Relaxed structures: CoAu2AgSn4

A uniaxial stress strained CoAu2AgSn4 along [010]. Positive strain is tensile. Indices refer to the conventional cell of the ordered crystal (P2/m). On the hexagonal axes of the simpler crystal in which Co and Ag aren't told apart, [010] is of the type <11-20>. The atoms and the rest of the lattice relaxed, so that the only stress is the imposed one.

CoAu2AgSn4 (P2/m), -1% uniaxial strain along [010], spin-polarized, relaxed in PBEsol (VASP):
{"group": "P2/m", "cell": {"a": 5.422, "b": 4.112, "c": 7.391, "beta": 91.61}, "sites": [["Ag", "1a", 0, 0, 0], ["Au", "1d", 0.5, 0, 0], ["Au", "1h", 0.5, 0.5, 0.5], ["Co", "1f", 0, 0.5, 0.5], ["Sn", "2m", 0.2121, 0, 0.3506], ["Sn", "2n", 0.2413, 0.5, 0.8118]]}

CoAu2AgSn4 (P2/m), -0.5% uniaxial strain along [010], spin-polarized, relaxed in PBEsol (VASP):
{"group": "P2/m", "cell": {"a": 5.416, "b": 4.132, "c": 7.37, "beta": 91.63}, "sites": [["Ag", "1a", 0, 0, 0], ["Au", "1d", 0.5, 0, 0], ["Au", "1h", 0.5, 0.5, 0.5], ["Co", "1f", 0, 0.5, 0.5], ["Sn", "2m", 0.2124, 0, 0.3516], ["Sn", "2n", 0.2409, 0.5, 0.8128]]}

CoAu2AgSn4 (P2/m), +0.5% uniaxial strain along [010], spin-polarized, relaxed in PBEsol (VASP):
{"group": "P2/m", "cell": {"a": 5.406, "b": 4.174, "c": 7.328, "beta": 91.65}, "sites": [["Ag", "1a", 0, 0, 0], ["Au", "1d", 0.5, 0, 0], ["Au", "1h", 0.5, 0.5, 0.5], ["Co", "1f", 0, 0.5, 0.5], ["Sn", "2m", 0.2132, 0, 0.3535], ["Sn", "2n", 0.2401, 0.5, 0.8148]]}

CoAu2AgSn4 (P2/m), +1% uniaxial strain along [010], spin-polarized, relaxed in PBEsol (VASP):
{"group": "P2/m", "cell": {"a": 5.401, "b": 4.195, "c": 7.307, "beta": 91.66}, "sites": [["Ag", "1a", 0, 0, 0], ["Au", "1d", 0.5, 0, 0], ["Au", "1h", 0.5, 0.5, 0.5], ["Co", "1f", 0, 0.5, 0.5], ["Sn", "2m", 0.2136, 0, 0.3545], ["Sn", "2n", 0.2396, 0.5, 0.8159]]}

CoAu2AgSn4 (P2/m), +1% uniaxial strain along [010], other dimensions held, spin-polarized, relaxed in PBEsol (VASP):
{"group": "P2/m", "cell": {"a": 5.411, "b": 4.195, "c": 7.349, "beta": 91.65}, "sites": [["Ag", "1a", 0, 0, 0], ["Au", "1d", 0.5, 0, 0], ["Au", "1h", 0.5, 0.5, 0.5], ["Co", "1f", 0, 0.5, 0.5], ["Sn", "2m", 0.2131, 0, 0.3541], ["Sn", "2n", 0.2402, 0.5, 0.8149]]}
